Computed properties of MgHgCu8P4 (C2/m)

This crystal was derived from MgCu4P2 (R-3m) by replacing 50% of the Mg by Hg in an ordered pattern.

PBEsol: plane-wave DFT (VASP), gave the structure
PET-OMAD-S: machine-learned potential, relaxed for itself

Computing times, on virtual CPUs of a shared Intel Xeon server
Method | k-points | One run
PBEsol (VASP) | 12×7×12 | 4.5 min on 16 CPUs
r2SCAN (VASP) | 12×7×12 | 17 min on 16 CPUs
PET-OMAD-S | n/a | under 1 s on 1 CPU
One run is the wall time to compute the 14-atom cell from scratch, at fixed geometry with those k-points, plus any analysis of its bands, orbitals and charges, which differs between methods.

The cell's proportions changed by 41% as it relaxed. The formation energy's elemental references include orthorhombic P. The density of states is a broadened average over interpolated bands, and can be 20% or more from the value at the Fermi level itself. The k-mesh alone changes the proportions of a cell here by 58.5%, so axial ratios and single lattice constants are uncertain by about that much.

The crystal is monoclinic, C2/m (No. 12), with a = 16.176 Å, b = 3.734 Å, c = 7.463 Å, β = 117.3°. Its sites are Hg 2a (0, 0, 0); Mg 2d (0, 1/2, 1/2); P 4i (0.3735, 0, 0.610), 4i (0.8755, 0, 0.123); Cu 4i (0.2167, 0, 0.367), 4i (0.2825, 0, 0.130), 4i (0.1502, 0, 0.603), 4i (0.6473, 0, 0.102).

Property | Method and value
Formation energy (eV/atom) | PBEsol gives −0.067, PET-OMAD-S gives −0.066
Volume per atom (Å³) | PBEsol gives 14.31, PET-OMAD-S gives 14.18
Bulk modulus (GPa) | PET-OMAD-S gives 76
Density of states within 0.4 eV of E_F (states/eV per atom) | PBEsol gives 0.25

It has no band gap in PBEsol, and the states at the Fermi level are mainly Cu d and P p.

At 0 K, PET-OMAD-S finds it unstable, with imaginary vibration at the zone centre (down to 33i cm⁻¹).